Relaxed structures: Hf2CuGe

Films of Hf2CuGe were cut with (001), (010), (100) or (110) faces. Each has the bulk's composition, and bare surfaces. Indices refer to the conventional cell of the ordered crystal (P21/m). The in-plane lattice was held at the bulk's, and all atoms relaxed.

The (001) surface of Hf2CuGe (P21/m), 14.0 Å film, relaxed in PBEsol:
16
Lattice="5.3084 0 0 0 3.7378 0 0 0 25.8533" pbc="T T F"
Hf 3.931 0.934 6.946
Ge 1.228 0.934 7.23
Cu 2.536 2.803 7.98
Hf 5.233 2.803 8.994
Hf 2.749 0.934 9.893
Cu 0.002 0.934 10.945
Ge 1.422 2.803 11.451
Hf 3.999 2.803 12.359
Hf 1.417 0.934 13.495
Ge 3.994 0.934 14.402
Cu 0.105 2.803 14.908
Hf 2.667 2.803 15.961
Hf 0.182 0.934 16.86
Cu 2.88 0.934 17.873
Ge 4.188 2.803 18.623
Hf 1.485 2.803 18.908

The (001) surface of Hf2CuGe (P21/m), 14.0 Å film, relaxed in r2SCAN:
16
Lattice="5.3264 0 0 0 3.7398 0 0 0 25.8533" pbc="T T F"
Hf 3.976 0.935 6.861
Ge 1.268 0.935 7.142
Cu 2.581 2.805 7.91
Hf 5.291 2.805 8.943
Hf 2.775 0.935 9.842
Cu 0.015 0.935 10.921
Ge 1.445 2.805 11.43
Hf 4.03 2.805 12.358
Hf 1.404 0.935 13.495
Ge 3.989 0.935 14.424
Cu 0.093 2.805 14.932
Hf 2.659 2.805 16.011
Hf 0.143 0.935 16.91
Cu 2.853 0.935 17.944
Ge 4.167 2.805 18.712
Hf 1.458 2.805 18.993

The (010) surface of Hf2CuGe (P21/m), 11.2 Å film, relaxed in PBEsol:
24
Lattice="7.435 0.0022 0 -1.847 4.9767 0 0 0 22.3348" pbc="T T F"
Ge 4.767 3.171 6.294
Cu 0.927 3.312 6.494
Hf 6.388 0.925 6.693
Hf 2.907 1.058 6.719
Hf 2.758 3.951 8.343
Ge 0.907 1.677 8.375
Cu 4.656 1.808 8.382
Hf -0.871 3.928 8.371
Hf 2.85 1.019 10.212
Hf 6.446 1.029 10.224
Cu 0.949 3.244 10.233
Ge 4.656 3.287 10.263
Ge 0.932 1.692 12.071
Cu 4.639 1.734 12.102
Hf -0.858 3.95 12.111
Hf 2.738 3.96 12.123
Hf 2.83 1.028 13.992
Hf 6.459 1.05 13.963
Cu 0.932 3.171 13.953
Ge 4.681 3.302 13.96
Hf 2.681 3.921 15.615
Hf -0.8 4.054 15.641
Cu 4.661 1.667 15.841
Ge 0.821 1.807 16.041

The (010) surface of Hf2CuGe (P21/m), 11.2 Å film, relaxed in r2SCAN:
24
Lattice="7.5678 0.0038 0 -1.8789 4.9841 0 0 0 22.3348" pbc="T T F"
Ge 4.868 3.188 6.292
Cu 0.964 3.388 6.533
Hf 6.474 0.939 6.711
Hf 2.989 1.103 6.728
Ge 0.923 1.677 8.343
Cu 4.736 1.806 8.398
Hf -0.901 3.92 8.38
Hf 2.823 3.949 8.362
Hf 2.891 1.04 10.218
Hf 6.573 1.042 10.221
Cu 0.96 3.259 10.223
Ge 4.745 3.292 10.277
Ge 0.944 1.696 12.058
Cu 4.728 1.729 12.111
Hf -0.884 3.946 12.113
Hf 2.798 3.948 12.117
Cu 0.953 3.182 13.936
Hf 2.866 1.038 13.972
Hf 6.59 1.068 13.955
Ge 4.766 3.311 13.992
Hf 2.7 3.884 15.607
Hf -0.785 4.049 15.624
Cu 4.725 1.6 15.802
Ge 0.821 1.8 16.043

The (100) surface of Hf2CuGe (P21/m), 9.9 Å film, relaxed in PBEsol:
16
Lattice="3.7378 0 0 0 7.435 0 0 0 20.9467" pbc="T T F"
Hf 2.803 2.9 6.729
Hf 2.803 6.431 6.732
Ge 0.934 0.951 7.039
Cu 0.934 4.661 7.255
Cu 2.803 0.94 8.684
Ge 2.803 4.646 8.83
Hf 0.934 6.584 9.413
Hf 0.934 2.726 9.483
Hf 2.803 1.012 11.464
Hf 2.803 4.589 11.534
Ge 0.934 6.527 12.117
Cu 0.934 2.798 12.262
Cu 2.803 6.513 13.692
Ge 2.803 2.787 13.908
Hf 0.934 0.838 14.218
Hf 0.934 4.742 14.215

The (100) surface of Hf2CuGe (P21/m), 9.9 Å film, relaxed in r2SCAN:
16
Lattice="3.7398 0 0 0 7.5678 0 0 0 20.9467" pbc="T T F"
Hf 2.805 2.946 6.735
Hf 2.805 6.548 6.73
Ge 0.935 0.966 7.008
Cu 0.935 4.745 7.235
Cu 2.805 0.954 8.671
Ge 2.805 4.733 8.822
Hf 0.935 6.703 9.401
Hf 0.935 2.776 9.468
Hf 2.805 1.029 11.479
Hf 2.805 4.669 11.545
Ge 0.935 6.64 12.124
Cu 0.935 2.851 12.275
Cu 2.805 6.628 13.712
Ge 2.805 2.839 13.939
Hf 0.935 0.859 14.211
Hf 0.935 4.825 14.216

The (110) surface of Hf2CuGe (P21/m), 9.0 Å film, relaxed in PBEsol:
24
Lattice="7.435 0.0017 0 -1.847 6.224 0 0 0 21.3976" pbc="T T F"
Cu 0.928 5.102 6.482
Ge 4.664 5.319 6.484
Hf 0.973 0.833 7.63
Hf 4.602 0.798 7.632
Hf 2.872 3.646 7.872
Hf -1.012 3.674 7.855
Cu 4.646 5.321 8.945
Ge 0.93 5.27 8.974
Cu 2.793 1.408 9.464
Ge 6.503 1.438 9.462
Hf 4.605 3.129 10.533
Hf 0.964 3.089 10.552
Hf -0.962 5.886 10.846
Hf 2.832 5.847 10.865
Ge 2.781 1.314 11.936
Cu 6.491 1.345 11.933
Ge -0.928 3.705 12.424
Cu 2.791 3.655 12.453
Hf 1.014 5.301 13.543
Hf 4.565 5.33 13.526
Hf 0.876 1.918 13.768
Hf 4.682 1.955 13.766
Ge 2.773 3.657 14.914
Cu -0.926 3.872 14.915
